Relaxed structures: GeSi3O8

One point defect at a time was put into GeSi3O8: O vacancy (site 3 of 3); Ge-on-Si antisite (site 1 of 2). The perfect cell has 24 atoms. Its lattice was held, and the atoms relaxed.

A neutral O vacancy (site 3 of 3) in GeSi3O8 (Cmmm), 24-atom cell, relaxed in PBE (VASP):
{"group": "Imm2", "cell": {"a": 6.046, "b": 11.0, "c": 6.098}, "sites": [["Ge", "4d", 0, 0.2502, 0.5003], ["O", "2a", 0, 0, 0.7984], ["O", "2b", 0, 0.5, 0.1918], ["O", "2b", 0, 0.5, 0.8068], ["O", "4d", 0, 0.2475, 0.816], ["O", "4d", 0, 0.2521, 0.1855], ["O", "8e", 0.1963, 0.1178, 0.4907], ["O", "8e", 0.198, 0.3823, 0.5038], ["Si", "2a", 0, 0, 0.5151], ["Si", "2b", 0, 0.5, 0.5024], ["Si", "4d", 0, 0.1171, 0.008], ["Si", "4d", 0, 0.3765, 0.9975]]}

A neutral Ge-on-Si antisite (site 1 of 2) in GeSi3O8 (Cmmm), 24-atom cell, relaxed in PBE (VASP):
24
Lattice="0 6.0461 0 -6.0982 0 0 3.0491 -3.0231 5.4999" pbc="T T T"
Ge -3.049 0 0.012
Ge 0 3.023 0.01
O -4.207 3.023 0.078
O -1.891 3.023 0.078
Si 0 0 1.369
O -3.049 1.2 1.435
O 0 1.824 1.446
Si -3.049 3.023 1.428
O 0 4.222 1.446
O -3.049 4.846 1.435
Si -3.049 0 2.736
O -1.215 0 2.674
O 1.215 0 2.674
Si 0 3.023 2.738
O -4.223 3.023 2.76
O -1.875 3.023 2.76
O 0 -1.869 4.058
O -3.049 -1.188 4.06
Ge 0 0 4.103
O -3.049 1.188 4.06
O 0 1.869 4.058
Si -3.049 3.023 4.102
O -1.924 3.023 5.489
O 1.924 3.023 5.489
